Trigonal Pb3CdSnS5 from first principles

The starting structure is that of PbS (Fm-3m), with 1/5 of the Pb replaced by Sn and 1/5 of the Pb replaced by Cd in one ordered arrangement.

How was it computed?
Our DFT code relaxed the cell in HSE06, with our DFT code's soft PAW datasets, plane waves to 420 eV, Gaussian smearing of 0.02 eV. A copy was also relaxed with r2SCAN (our DFT code).

Computing times, on virtual CPUs of a shared AMD EPYC server
Method | k-points | One run
HSE06 (our DFT code) | 7×7×7 | 77 s on 12 CPUs
HSE06 (VASP) | 4×4×4 | not given
r2SCAN (our DFT code) | 7×7×7 | 2.1 min on 1 CPU
SCAN (VASP) | 7×7×7 | not given
r2SCAN-L (VASP) | 7×7×7 | not given
LC-ωPBE (our DFT code) | 4×4×4 | 2.9 min on 2 CPUs
One run is the wall time to compute the 10-atom cell from scratch, at fixed geometry with those k-points, plus any analysis of its bands, orbitals and charges, which differs between methods. Semilocal runs correct the energies, forces and stresses of HSE06 (VASP) for a coarse k-mesh, and a single run's time leaves them out.

Spin-orbit coupling is left out of the properties listed below, though the crystal holds Pb. The formation energy's elemental references include the S8 molecule.

Where are the atoms?
The crystal is trigonal (R3m). Its primitive cell in fractional coordinates:
a, b, c = 4.125, 4.125, 17.011 Å; α, β, γ = 96.96°, 90°, 120°
S 0.6993 0.3987 0.098
S 0.0985 0.197 0.2954
S 0.5017 0.0034 0.5051
S 0.9051 0.8103 0.7154
S 0.2958 0.5915 0.8873
Cd 0.6002 0.2004 0.8007
Sn 0.3987 0.7975 0.1962
Pb 0.9975 0.9949 0.9924
Pb 0.8001 0.6001 0.4002
Pb 0.2031 0.4061 0.6092

What is known of its stability?
At 0 K, PBEsol in our DFT code finds no imaginary vibration at the zone centre.

What does the calculation predict?
Band gap (eV): HSE06 gives 0.79, r2SCAN gives 0.60
Formation energy (eV/atom): HSE06 gives −0.530, r2SCAN gives −0.633
Volume per atom (Å³): HSE06 gives 24.82, r2SCAN gives 24.87

In HSE06 the gap is direct; the valence edge is mainly S p and Pb s; the conduction edge is mainly Pb p, S s and Sn p. LC-ωPBE typically makes a semiconductor's gap 4.5 eV too wide. The hybrid LC-ωPBE in our DFT code disagrees on the band gap, giving 4.54 eV. Local-orbital LDA in the program CP2K disagrees on the band gap, giving 0.10 eV.